Relaxed structures: AlAu2

In AlAu2, every Au atom was replaced by Rh, Cd or Pt. Each began in the structure of AlAu2, and the atoms and the lattice relaxed within its symmetry.

AlAu2 (I4/mmm), relaxed in AM05 (SIESTA):
{"group": "I4/mmm", "cell": {"a": 3.322, "c": 8.836}, "sites": [["Al", "2a", 0, 0, 0], ["Au", "4e", 0, 0, 0.3429]]}

AlRh2 (I4/mmm), relaxed in PBEsol (GPAW):
{"group": "I4/mmm", "cell": {"a": 2.867, "c": 9.87}, "sites": [["Al", "2a", 0, 0, 0], ["Rh", "4e", 0, 0, 0.3455]]}

AlRh2 (I4/mmm), relaxed in PBE (VASP):
{"group": "I4/mmm", "cell": {"a": 2.898, "c": 9.898}, "sites": [["Al", "2a", 0, 0, 0], ["Rh", "4e", 0, 0, 0.3466]]}

AlRh2 (I4/mmm), relaxed in r2SCAN (VASP):
{"group": "I4/mmm", "cell": {"a": 2.88, "c": 9.797}, "sites": [["Al", "2a", 0, 0, 0], ["Rh", "4e", 0, 0, 0.3473]]}

AlRh2 (I4/mmm), relaxed in AM05 (SIESTA):
{"group": "I4/mmm", "cell": {"a": 2.859, "c": 9.838}, "sites": [["Al", "2a", 0, 0, 0], ["Rh", "4e", 0, 0, 0.3448]]}

AlCd2 (I4/mmm), unstable to distortion according to a learned potential, relaxed in PBEsol (GPAW) (doubtful):
{"group": "I4/mmm", "cell": {"a": 3.852, "c": 8.18}, "sites": [["Al", "2a", 0, 0, 0], ["Cd", "4e", 0, 0, 0.332]]}

AlCd2 (I4/mmm), unstable to distortion according to a learned potential, relaxed in PBE (VASP):
{"group": "I4/mmm", "cell": {"a": 3.94, "c": 8.379}, "sites": [["Al", "2a", 0, 0, 0], ["Cd", "4e", 0, 0, 0.3322]]}

AlCd2 (I4/mmm), unstable to distortion according to a learned potential, relaxed in r2SCAN (VASP):
{"group": "I4/mmm", "cell": {"a": 3.923, "c": 8.215}, "sites": [["Al", "2a", 0, 0, 0], ["Cd", "4e", 0, 0, 0.3316]]}

AlCd2 (I4/mmm), unstable to distortion according to a learned potential, relaxed in AM05 (SIESTA):
{"group": "I4/mmm", "cell": {"a": 3.789, "c": 8.486}, "sites": [["Al", "2a", 0, 0, 0], ["Cd", "4e", 0, 0, 0.3335]]}

AlPt2 (I4/mmm), relaxed in PBEsol (GPAW):
{"group": "I4/mmm", "cell": {"a": 2.844, "c": 10.733}, "sites": [["Al", "2a", 0, 0, 0], ["Pt", "4e", 0, 0, 0.3479]]}

AlPt2 (I4/mmm), relaxed in PBE (VASP):
{"group": "I4/mmm", "cell": {"a": 2.879, "c": 10.806}, "sites": [["Al", "2a", 0, 0, 0], ["Pt", "4e", 0, 0, 0.3496]]}

AlPt2 (I4/mmm), relaxed in AM05 (SIESTA):
{"group": "I4/mmm", "cell": {"a": 2.828, "c": 10.753}, "sites": [["Al", "2a", 0, 0, 0], ["Pt", "4e", 0, 0, 0.347]]}

AlCd2 (I4/mmm), held on the lattice of AlAu2, relaxed in PBEsol (GPAW) (doubtful):
{"group": "I4/mmm", "cell": {"a": 3.327, "c": 8.834}, "sites": [["Al", "2a", 0, 0, 0], ["Cd", "4e", 0, 0, 0.3365]]}

AlCd2 (I4/mmm), held on the lattice of AlAu2, relaxed in PBE (VASP):
{"group": "I4/mmm", "cell": {"a": 3.365, "c": 8.911}, "sites": [["Al", "2a", 0, 0, 0], ["Cd", "4e", 0, 0, 0.3374]]}

AlCd2 (I4/mmm), held on the lattice of AlAu2, relaxed in r2SCAN (VASP):
{"group": "I4/mmm", "cell": {"a": 3.334, "c": 8.834}, "sites": [["Al", "2a", 0, 0, 0], ["Cd", "4e", 0, 0, 0.3372]]}

AlCd2 (I4/mmm), held on the lattice of AlAu2, relaxed in AM05 (SIESTA):
{"group": "I4/mmm", "cell": {"a": 3.322, "c": 8.834}, "sites": [["Al", "2a", 0, 0, 0], ["Cd", "4e", 0, 0, 0.337]]}
